Relaxed structures: Ge2Sb2Te5

Films of Ge2Sb2Te5 with (010) faces were cut to different thicknesses. Each has the bulk's composition, and bare surfaces. Indices refer to the conventional cell of the ordered crystal (Cm). On the tetragonal axes of the simpler crystal in which Ge and Sb aren't told apart, (010) is of the type {001}. The in-plane lattice was held at the bulk's, and all atoms relaxed.

The (010) surface of Ge2Sb2Te5 (Cm), 9.0 Å film, relaxed in r2SCAN (VASP):
27
Lattice="9.8584 -0.1109 0 -0.1541 9.5884 0 0 0 18.9971" pbc="T T F"
Te 0.77 6.911 6.258
Te 2.743 0.936 6.461
Sb 1.668 3.643 6.523
Sb 7.954 5.913 6.523
Te 6.644 8.524 6.495
Te 4.721 4.758 6.611
Te 8.769 2.846 6.722
Ge 4.087 7.319 6.669
Ge 0.068 9.509 6.688
Te 9.809 -0.101 9.499
Sb 3.185 1.008 9.499
Te 5.848 1.951 9.499
Ge 9.191 2.62 9.499
Te 1.869 3.927 9.499
Ge 5.012 4.636 9.499
Te 7.689 5.675 9.499
Te 3.78 7.61 9.499
Sb 6.678 8.564 9.499
Te 8.769 2.846 12.275
Ge 4.087 7.319 12.329
Ge 0.068 9.509 12.309
Te 4.721 4.758 12.386
Te 2.743 0.936 12.537
Sb 1.668 3.643 12.474
Sb 7.954 5.913 12.474
Te 6.644 8.524 12.502
Te 0.77 6.911 12.739
